Relaxed structures: TaNbW2

In TaNbW2, every Nb atom was replaced by Ti, V, Mo or Hf. Each began in the structure of TaNbW2, and the atoms and the lattice relaxed within its symmetry.

TaNbW2 (Fm-3m), relaxed in PBEsol (Quantum ESPRESSO):
{"group": "Fm-3m", "cell": {"a": 6.41}, "sites": [["Nb", "4b", 0, 0, 0.5], ["Ta", "4a", 0, 0, 0], ["W", "8c", 0.25, 0.25, 0.25]]}

TaNbW2 (Fm-3m), relaxed in WC (GPAW):
{"group": "Fm-3m", "cell": {"a": 6.425}, "sites": [["Nb", "4b", 0, 0, 0.5], ["Ta", "4a", 0, 0, 0], ["W", "8c", 0.25, 0.25, 0.25]]}

TaNbW2 (Fm-3m), relaxed in vdW-DF2 (VASP):
{"group": "Fm-3m", "cell": {"a": 6.608}, "sites": [["Nb", "4b", 0, 0, 0.5], ["Ta", "4a", 0, 0, 0], ["W", "8c", 0.25, 0.25, 0.25]]}

TaNbW2 (Fm-3m), relaxed in HSE06 (VASP):
{"group": "Fm-3m", "cell": {"a": 6.433}, "sites": [["Nb", "4b", 0, 0, 0.5], ["Ta", "4a", 0, 0, 0], ["W", "8c", 0.25, 0.25, 0.25]]}

TaTiW2 (Fm-3m), relaxed in PBEsol (Quantum ESPRESSO):
{"group": "Fm-3m", "cell": {"a": 6.352}, "sites": [["Ta", "4a", 0, 0, 0], ["Ti", "4b", 0, 0, 0.5], ["W", "8c", 0.25, 0.25, 0.25]]}

TaTiW2 (Fm-3m), relaxed in vdW-DF2 (VASP):
{"group": "Fm-3m", "cell": {"a": 6.546}, "sites": [["Ta", "4a", 0, 0, 0], ["Ti", "4b", 0, 0, 0.5], ["W", "8c", 0.25, 0.25, 0.25]]}

TaTiW2 (Fm-3m), relaxed in HSE06 (VASP):
{"group": "Fm-3m", "cell": {"a": 6.381}, "sites": [["Ta", "4a", 0, 0, 0], ["Ti", "4b", 0, 0, 0.5], ["W", "8c", 0.25, 0.25, 0.25]]}

TaVW2 (Fm-3m), relaxed in PBEsol (Quantum ESPRESSO):
{"group": "Fm-3m", "cell": {"a": 6.266}, "sites": [["Ta", "4a", 0, 0, 0], ["V", "4b", 0, 0, 0.5], ["W", "8c", 0.25, 0.25, 0.25]]}

TaVW2 (Fm-3m), relaxed in vdW-DF2 (VASP):
{"group": "Fm-3m", "cell": {"a": 6.458}, "sites": [["Ta", "4a", 0, 0, 0], ["V", "4b", 0, 0, 0.5], ["W", "8c", 0.25, 0.25, 0.25]]}

TaVW2 (Fm-3m), relaxed in HSE06 (VASP):
{"group": "Fm-3m", "cell": {"a": 6.29}, "sites": [["Ta", "4a", 0, 0, 0], ["V", "4b", 0, 0, 0.5], ["W", "8c", 0.25, 0.25, 0.25]]}

TaMoW2 (Fm-3m), relaxed in PBEsol (Quantum ESPRESSO):
{"group": "Fm-3m", "cell": {"a": 6.344}, "sites": [["Mo", "4b", 0, 0, 0.5], ["Ta", "4a", 0, 0, 0], ["W", "8c", 0.25, 0.25, 0.25]]}

TaMoW2 (Fm-3m), relaxed in vdW-DF2 (VASP):
{"group": "Fm-3m", "cell": {"a": 6.538}, "sites": [["Mo", "4b", 0, 0, 0.5], ["Ta", "4a", 0, 0, 0], ["W", "8c", 0.25, 0.25, 0.25]]}

TaMoW2 (Fm-3m), relaxed in HSE06 (VASP):
{"group": "Fm-3m", "cell": {"a": 6.365}, "sites": [["Mo", "4b", 0, 0, 0.5], ["Ta", "4a", 0, 0, 0], ["W", "8c", 0.25, 0.25, 0.25]]}

TaHfW2 (Fm-3m), relaxed in PBEsol (Quantum ESPRESSO):
{"group": "Fm-3m", "cell": {"a": 6.493}, "sites": [["Hf", "4b", 0, 0, 0.5], ["Ta", "4a", 0, 0, 0], ["W", "8c", 0.25, 0.25, 0.25]]}

TaHfW2 (Fm-3m), relaxed in WC (GPAW):
{"group": "Fm-3m", "cell": {"a": 6.512}, "sites": [["Hf", "4b", 0, 0, 0.5], ["Ta", "4a", 0, 0, 0], ["W", "8c", 0.25, 0.25, 0.25]]}

TaHfW2 (Fm-3m), relaxed in vdW-DF2 (VASP):
{"group": "Fm-3m", "cell": {"a": 6.696}, "sites": [["Hf", "4b", 0, 0, 0.5], ["Ta", "4a", 0, 0, 0], ["W", "8c", 0.25, 0.25, 0.25]]}

TaHfW2 (Fm-3m), relaxed in HSE06 (VASP):
{"group": "Fm-3m", "cell": {"a": 6.523}, "sites": [["Hf", "4b", 0, 0, 0.5], ["Ta", "4a", 0, 0, 0], ["W", "8c", 0.25, 0.25, 0.25]]}

TaHfW2 (Fm-3m), held on the lattice of TaNbW2, relaxed in r2SCAN (VASP):
{"group": "Fm-3m", "cell": {"a": 6.46}, "sites": [["Hf", "4b", 0, 0, 0.5], ["Ta", "4a", 0, 0, 0], ["W", "8c", 0.25, 0.25, 0.25]]}

TaHfW2 (Fm-3m), held on the lattice of TaNbW2, relaxed in PBEsol (Quantum ESPRESSO):
{"group": "Fm-3m", "cell": {"a": 6.41}, "sites": [["Hf", "4b", 0, 0, 0.5], ["Ta", "4a", 0, 0, 0], ["W", "8c", 0.25, 0.25, 0.25]]}

TaHfW2 (Fm-3m), held on the lattice of TaNbW2, relaxed in vdW-DF2 (VASP):
{"group": "Fm-3m", "cell": {"a": 6.608}, "sites": [["Hf", "4b", 0, 0, 0.5], ["Ta", "4a", 0, 0, 0], ["W", "8c", 0.25, 0.25, 0.25]]}

TaHfW2 (Fm-3m), held on the lattice of TaNbW2, relaxed in HSE06 (VASP):
{"group": "Fm-3m", "cell": {"a": 6.433}, "sites": [["Hf", "4b", 0, 0, 0.5], ["Ta", "4a", 0, 0, 0], ["W", "8c", 0.25, 0.25, 0.25]]}
